YSc4Al2N7 (I4mm)

The starting structure is that of ScN (Fm-3m), with 2/7 of the Sc replaced by Al and 1/7 of the Sc replaced by Y in one ordered arrangement.

Method
We optimised the atoms and lattice with plane-wave PBE in VASP, keeping the symmetry. For comparison we relaxed it with the machine-learned potential SevenNet-l3i5 and r2SCAN (VASP).

Computing times, on virtual CPUs of a shared server
Method | k-points | One run
PBE (VASP) | 7×7×7 | 5.5 min on 1 CPU
r2SCAN (VASP) | 7×7×7 | 6.6 min on 6 CPUs
SevenNet-l3i5 | n/a | 1.5 s on 1 CPU
One run is the wall time to compute the 14-atom cell from scratch, at fixed geometry with those k-points, plus any analysis of its bands, orbitals and charges, which differs between methods.

A machine-learned potential finds that this structure, once disturbed, distorts and gains at least 13 meV per atom.

Structure
The crystal is tetragonal, I4mm (No. 107), with a = 3.197 Å, c = 31.172 Å. Its sites are N 2a (0, 0, 0.0659), 2a (0, 0, 0.6339), 2a (0, 0, 0.2188), 2a (0, 0, 0.7921), 2a (0, 0, 0.3589), 2a (0, 0, 0.9241), 2a (0, 0, 0.4999); Al 2a (0, 0, 0.5668), 2a (0, 0, 0.8596); Sc 2a (0, 0, 0.9995), 2a (0, 0, 0.7212), 2a (0, 0, 0.2923), 2a (0, 0, 0.4272); Y 2a (0, 0, 0.1397). Y has 6 N at 2.27 to 2.46 Å; Al has 6 N at 2.01 to 2.26 Å.

Properties
Method | Band gap (eV) | Formation energy (eV/atom) | Volume per atom (Å³)
PBE | 0.00 | −1.522 | 11.38
SevenNet-l3i5 | n/a | −1.554 | 11.37
r2SCAN | 0.18 | n/a | 11.26

It has no band gap in PBE.

Stability
At 0 K, SevenNet-l3i5 finds it unstable, with imaginary vibration at the zone centre (down to 237i cm⁻¹).